Relaxed structures: MgGeCSe

In MgGeCSe, every Ge atom was replaced by Si or Pb. Each began in the structure of MgGeCSe, and the atoms and the lattice relaxed within its symmetry.

MgSiCSe (R3m), held on the lattice of MgGeCSe, relaxed in PBEsol (VASP) (doubtful):
{"group": "R3m", "cell": {"a": 3.738, "c": 19.245}, "sites": [["C", "3a", 0, 0, 0.5061], ["Mg", "3a", 0, 0, 0.1519], ["Se", "3a", 0, 0, 0.9969], ["Si", "3a", 0, 0, 0.5951]]}
